Relaxed structures: VRu

Biaxial strain was applied to VRu in the (110) plane. Positive strain is tensile. The atoms and the rest of the lattice relaxed, so that the only stress is the imposed one.

VRu (Pm-3m), relaxed in MS1 (VASP):
{"group": "Pm-3m", "cell": {"a": 2.99}, "sites": [["Ru", "1b", 0.5, 0.5, 0.5], ["V", "1a", 0, 0, 0]]}

VRu (Pm-3m), +1% biaxial strain in the (110) plane, relaxed in r2SCAN (our DFT code):
{"group": "Cmmm", "cell": {"a": 4.181, "b": 4.265, "c": 3.016}, "sites": [["Ru", "2c", 0, 0.5, 0.5], ["V", "2a", 0, 0, 0]]}

VRu (Pm-3m), +1% biaxial strain in the (110) plane, relaxed in PBEsol (our DFT code):
{"group": "Cmmm", "cell": {"a": 4.159, "b": 4.243, "c": 3.0}, "sites": [["Ru", "2c", 0, 0.5, 0.5], ["V", "2a", 0, 0, 0]]}

VRu (Pm-3m), +1% biaxial strain in the (110) plane, relaxed in rev-vdW-DF2 (VASP):
{"group": "Cmmm", "cell": {"a": 4.183, "b": 4.267, "c": 3.017}, "sites": [["Ru", "2c", 0, 0.5, 0.5], ["V", "2a", 0, 0, 0]]}

VRu (Pm-3m), +1% biaxial strain in the (110) plane, relaxed in MS1 (VASP):
{"group": "Cmmm", "cell": {"a": 4.182, "b": 4.27, "c": 3.019}, "sites": [["Ru", "2c", 0, 0.5, 0.5], ["V", "2a", 0, 0, 0]]}

VRu (Pm-3m), +1% biaxial strain in the (110) plane, relaxed in r2SCAN+D3(BJ)-ATM (our DFT code):
{"group": "Cmmm", "cell": {"a": 4.172, "b": 4.257, "c": 3.01}, "sites": [["Ru", "2c", 0, 0.5, 0.5], ["V", "2a", 0, 0, 0]]}

VRu (Pm-3m), +1% biaxial strain in the (110) plane, relaxed in HSE06 (our DFT code):
{"group": "Cmmm", "cell": {"a": 4.144, "b": 4.241, "c": 2.999}, "sites": [["Ru", "2c", 0, 0.5, 0.5], ["V", "2a", 0, 0, 0]]}

VRu (Pm-3m), +2% biaxial strain in the (110) plane, relaxed in r2SCAN (our DFT code):
{"group": "Cmmm", "cell": {"a": 4.139, "b": 4.308, "c": 3.046}, "sites": [["Ru", "2c", 0, 0.5, 0.5], ["V", "2a", 0, 0, 0]]}

VRu (Pm-3m), +2% biaxial strain in the (110) plane, relaxed in PBEsol (our DFT code):
{"group": "Cmmm", "cell": {"a": 4.119, "b": 4.285, "c": 3.03}, "sites": [["Ru", "2c", 0, 0.5, 0.5], ["V", "2a", 0, 0, 0]]}

VRu (Pm-3m), +2% biaxial strain in the (110) plane, relaxed in rev-vdW-DF2 (VASP):
{"group": "Cmmm", "cell": {"a": 4.141, "b": 4.309, "c": 3.047}, "sites": [["Ru", "2c", 0, 0.5, 0.5], ["V", "2a", 0, 0, 0]]}

VRu (Pm-3m), +2% biaxial strain in the (110) plane, relaxed in MS1 (VASP):
{"group": "Cmmm", "cell": {"a": 4.138, "b": 4.312, "c": 3.049}, "sites": [["Ru", "2c", 0, 0.5, 0.5], ["V", "2a", 0, 0, 0]]}

VRu (Pm-3m), +2% biaxial strain in the (110) plane, relaxed in r2SCAN+D3(BJ)-ATM (our DFT code):
{"group": "Cmmm", "cell": {"a": 4.131, "b": 4.299, "c": 3.04}, "sites": [["Ru", "2c", 0, 0.5, 0.5], ["V", "2a", 0, 0, 0]]}

VRu (Pm-3m), +2% biaxial strain in the (110) plane, relaxed in HSE06 (our DFT code):
{"group": "Cmmm", "cell": {"a": 4.099, "b": 4.283, "c": 3.029}, "sites": [["Ru", "2c", 0, 0.5, 0.5], ["V", "2a", 0, 0, 0]]}

VRu (Pm-3m), +3% biaxial strain in the (110) plane, relaxed in r2SCAN (our DFT code):
{"group": "Cmmm", "cell": {"a": 4.098, "b": 4.35, "c": 3.076}, "sites": [["Ru", "2c", 0, 0.5, 0.5], ["V", "2a", 0, 0, 0]]}

VRu (Pm-3m), +3% biaxial strain in the (110) plane, relaxed in PBEsol (our DFT code):
{"group": "Cmmm", "cell": {"a": 4.076, "b": 4.327, "c": 3.06}, "sites": [["Ru", "2c", 0, 0.5, 0.5], ["V", "2a", 0, 0, 0]]}

VRu (Pm-3m), +3% biaxial strain in the (110) plane, relaxed in rev-vdW-DF2 (VASP):
{"group": "Cmmm", "cell": {"a": 4.097, "b": 4.351, "c": 3.077}, "sites": [["Ru", "2c", 0, 0.5, 0.5], ["V", "2a", 0, 0, 0]]}

VRu (Pm-3m), +3% biaxial strain in the (110) plane, relaxed in MS1 (VASP):
{"group": "Cmmm", "cell": {"a": 4.095, "b": 4.355, "c": 3.079}, "sites": [["Ru", "2c", 0, 0.5, 0.5], ["V", "2a", 0, 0, 0]]}

VRu (Pm-3m), +3% biaxial strain in the (110) plane, relaxed in r2SCAN+D3(BJ)-ATM (our DFT code):
{"group": "Cmmm", "cell": {"a": 4.088, "b": 4.341, "c": 3.07}, "sites": [["Ru", "2c", 0, 0.5, 0.5], ["V", "2a", 0, 0, 0]]}

VRu (Pm-3m), +3% biaxial strain in the (110) plane, relaxed in HSE06 (our DFT code):
{"group": "Cmmm", "cell": {"a": 4.06, "b": 4.325, "c": 3.058}, "sites": [["Ru", "2c", 0, 0.5, 0.5], ["V", "2a", 0, 0, 0]]}

VRu (Pm-3m), +3% biaxial strain in the (110) plane, other dimensions held, relaxed in r2SCAN (our DFT code):
{"group": "Cmmm", "cell": {"a": 4.223, "b": 4.35, "c": 3.076}, "sites": [["Ru", "2c", 0, 0.5, 0.5], ["V", "2a", 0, 0, 0]]}

VRu (Pm-3m), +3% biaxial strain in the (110) plane, other dimensions held, relaxed in PBEsol (our DFT code):
{"group": "Cmmm", "cell": {"a": 4.201, "b": 4.327, "c": 3.06}, "sites": [["Ru", "2c", 0, 0.5, 0.5], ["V", "2a", 0, 0, 0]]}

VRu (Pm-3m), +3% biaxial strain in the (110) plane, other dimensions held, relaxed in rev-vdW-DF2 (VASP):
{"group": "Cmmm", "cell": {"a": 4.225, "b": 4.351, "c": 3.077}, "sites": [["Ru", "2c", 0, 0.5, 0.5], ["V", "2a", 0, 0, 0]]}

VRu (Pm-3m), +3% biaxial strain in the (110) plane, other dimensions held, relaxed in MS1 (VASP):
{"group": "Cmmm", "cell": {"a": 4.228, "b": 4.355, "c": 3.079}, "sites": [["Ru", "2c", 0, 0.5, 0.5], ["V", "2a", 0, 0, 0]]}

VRu (Pm-3m), +3% biaxial strain in the (110) plane, other dimensions held, relaxed in r2SCAN+D3(BJ)-ATM (our DFT code):
{"group": "Cmmm", "cell": {"a": 4.215, "b": 4.341, "c": 3.07}, "sites": [["Ru", "2c", 0, 0.5, 0.5], ["V", "2a", 0, 0, 0]]}

VRu (Pm-3m), +3% biaxial strain in the (110) plane, other dimensions held, relaxed in HSE06 (our DFT code):
{"group": "Cmmm", "cell": {"a": 4.199, "b": 4.325, "c": 3.058}, "sites": [["Ru", "2c", 0, 0.5, 0.5], ["V", "2a", 0, 0, 0]]}
